PbHg2Zn3Se6 (Cm)

PbHg2Zn3Se6 was modelled from PbCd2Zn3Se6 (Cm; itself made from CdSe by substitution) by replacing Cd by Hg.

Method
The geometry is from PBE (our DFT code, 420 eV cutoff) under symmetry constraints. Single-point runs followed with the hybrid PBE0 (our DFT code) and RPBE (VASP). Values from the machine-learned potential PET-MAD-S 1.6 follow a separate relaxation.

Computing times, on virtual CPUs of a shared Intel Xeon (Granite Rapids) server
Method | k-points | One run
PBE (our DFT code) | 6×6×3 | 4.3 min on 2 CPUs
RPBE (VASP) | 6×6×3 | not given
PBE0 (our DFT code) | 3×3×2 | 8.8 min on 2 CPUs
PET-MAD-S 1.6 | n/a | under 1 s on 1 CPU
One run is the wall time to compute the 12-atom cell from scratch, at fixed geometry with those k-points, plus any analysis of its bands, orbitals and charges, which differs between methods.

An atom moved by 0.9 Å as the cell relaxed, so its bonds may not be those that it was built with. Spin-orbit coupling is left out of the properties listed below, though the crystal holds Hg and Pb.

Properties
Property | Method and value
Band gap (eV) | PBE gives 1.00, PBE0 gives 2.38, RPBE gives 1.08
Formation energy (eV/atom) | PBE gives −0.456, PET-MAD-S 1.6 gives −0.567
Volume per atom (Å³) | PBE gives 27.77, PET-MAD-S 1.6 gives 26.77
Bulk modulus (GPa) | PET-MAD-S 1.6 gives 30
Harmonic-mean electron mass (m_e) | PBE gives 0.263

In PBE the gap is indirect; the valence edge is mainly Se p.

Stability
At 0 K, PET-MAD-S 1.6 finds no imaginary vibration in a supercell of 24 atoms.

Structure
Monoclinic, Cm (No. 8), with a = 15.321 Å, b = 4.165 Å, c = 11.259 Å, β = 111.9°
Zn 2a (0.4450, 0, 0.8644), 2a (0.0459, 0, 0.6371), 2a (0.7421, 0, 0.5657)
Se 2a (0.8484, 0, 0.7967), 2a (0.2752, 0, 0.1095), 2a (0.5043, 0, 0.1019), 2a (0.8765, 0, 0.4765), 2a (0.1442, 0, 0.5015), 2a (0.5673, 0, 0.7690)
Hg 2a (0.7479, 0, 0.9446), 2a (0.1133, 0, 0.1290)
Pb 2a (0.4417, 0, 0.3523)

Zn has 4 Se at 2.48 to 2.61 Å; Pb has 6 Se at 2.89 to 3.59 Å.